Tetragonal MgCdZnPbS4 from first principles

This crystal was derived from MgCdHg2S4 (I-42m) by replacing 50% of the Hg by Zn in an ordered pattern, then replacing Hg by Pb.

Structure relaxed by HSE06 in the program VASP. Also run on that structure: TASK (VASP). Relaxed separately: r2SCAN (VASP) and the machine-learned potential PET-OMAD-S.

Computing times, on virtual CPUs of a shared AMD EPYC server
Method | k-points | One run
HSE06 (VASP) | 3×3×3 | 5.7 min on 8 CPUs
r2SCAN (VASP) | 7×7×7 | 3.6 min on 8 CPUs
TASK (VASP) | 7×7×7 | 4.4 min on 4 CPUs
PET-OMAD-S | n/a | under 1 s on 1 CPU
One run is the wall time to compute the 8-atom cell from scratch, at fixed geometry with those k-points, plus any analysis of its bands, orbitals and charges, which differs between methods. Semilocal runs correct the energies, forces and stresses of HSE06 (VASP) for a coarse k-mesh, and a single run's time leaves them out.

Spin-orbit coupling is left out of the properties listed below, though the crystal holds Pb. The formation energy's elemental references include the S8 molecule. TASK is a meta-GGA for band gaps, whose exchange depends strongly on the kinetic energy density, with LDA correlation. The HSE06 k-mesh is coarse, which can put its gap about 0.05 eV off.

The crystal is tetragonal, I-4 (No. 82), with a = 5.990 Å, c = 11.285 Å. Its sites are Mg 2a (0, 0, 0); S 8g (0.291, 0.224, 0.3820); Cd 2b (0, 0, 1/2); Zn 2d (1/2, 0, 1/4); Pb 2c (0, 1/2, 1/4). Mg has 4 S at 2.46 Å; Zn has 4 S at 2.36 Å; Cd has 4 S at 2.57 Å.

Property | Method and value
Band gap (eV) | HSE06 gives 2.32, r2SCAN gives 1.85, TASK gives 2.82
Formation energy (eV/atom) | HSE06 gives −0.855, r2SCAN gives −0.932, PET-OMAD-S gives −0.765
Volume per atom (Å³) | HSE06 gives 25.31, r2SCAN gives 25.07, PET-OMAD-S gives 24.64
Bulk modulus (GPa) | PET-OMAD-S gives 55
Harmonic-mean electron mass (m_e) | r2SCAN gives 0.563
Harmonic-mean hole mass (m_e) | r2SCAN gives 0.90

In HSE06 the gap is indirect.

At 0 K, PET-OMAD-S finds a vibration that is very soft or unstable.